Cr4Pt2B (Fd-3m)

The starting structure is that of Mo4Ni2C (Fd-3m), with Mo replaced by Cr, Ni replaced by Pt, and C replaced by B.

Method
VASP relaxed the atoms and the lattice in PBE, with PBE PAW potentials (B, Cr_pv, Pt), a 520 eV cutoff, Gaussian smearing of 0.1 eV and 4×4×4 k-points along the computed cell's own vectors. The spins are collinear and spin–orbit coupling is left out, so no moment has an orbital part. An atom's moment is the part within a sphere round it, so the atoms' moments needn't add up to the cell's. In a test, such moments on V to Ni lay typically 0.2 to 0.4 μB from measured ordered moments.

Computing times, on virtual CPUs of a shared server
Method | k-points | Work | Runs | Total CPU time
PBE (VASP) | 4×4×4 | 1 cell of 28 atoms, relaxed | 4 | 2.6 h
A total includes any relaxation, mostly from another method's geometry, and further runs for band edges, spin states, other properties or references, whose cells and meshes can differ.

The PBE formation energy is against the pure elements, each relaxed by the same method, and has no fitted corrections. In a test on known compounds, such values lay typically 0.05 eV per atom from measured enthalpies, and over 0.18 in one case of ten.

Structure
The crystal is cubic (Fd-3m). Its 28-atom cell in extended XYZ format, in Å:
28
Lattice="0 5.6461 5.6461 5.6461 0 5.6461 5.6461 5.6461 0" pbc="T T T"
B 1.412 1.412 1.412
B 4.235 4.235 1.412
B 1.412 4.235 4.235
B 4.235 1.412 4.235
Cr 7.058 7.058 7.058
Cr 9.182 5.646 5.646
Cr 2.823 2.823 4.934
Cr 5.646 5.646 2.111
Cr 5.646 2.111 5.646
Cr 5.646 9.182 5.646
Cr 2.823 0.712 2.823
Cr 4.934 2.823 2.823
Cr 0.712 2.823 2.823
Cr 2.823 4.934 2.823
Cr 5.646 5.646 9.182
Cr 2.823 2.823 0.712
Cr 7.058 4.235 4.235
Cr 4.235 4.235 7.058
Cr 4.235 7.058 4.235
Cr 2.111 5.646 5.646
Pt 6.675 6.675 4.617
Pt 9.498 9.498 9.498
Pt 4.617 6.675 6.675
Pt 7.44 9.498 7.44
Pt 9.498 7.44 7.44
Pt 7.44 7.44 9.498
Pt 4.617 4.617 4.617
Pt 6.675 4.617 6.675

Spin moments in μB, in the same order of atoms:
PBE: −0.11 −0.11 −0.11 −0.11 −2.15 1.42 1.42 1.42 1.42 1.42 1.42 1.42 1.42 1.42 1.42 1.42 −2.15 −2.15 −2.15 1.42 0.06 0.06 0.06 0.06 0.06 0.06 0.06 0.06

Results
Property | Method and value
Net spin moment of the 28-atom cell | PBE gives 8.79 μB
Formation energy | PBE gives 0.028 eV/atom
Volume | PBE gives 12.86 Å³ per atom

In PBE the state given has antiparallel spins that don't cancel, and no gap or one of under 0.1 eV. Its spins started with sizes of 3 μB on Cr. The crystal was relaxed from a start with parallel spins. No other order was tried, so the true one is left open. The relaxation kept the symmetry of the atoms and their starting spins. Any distortions of under 0.02 Å were then averaged out.

As the formation energy is positive, the crystal is unstable against its elements in this method.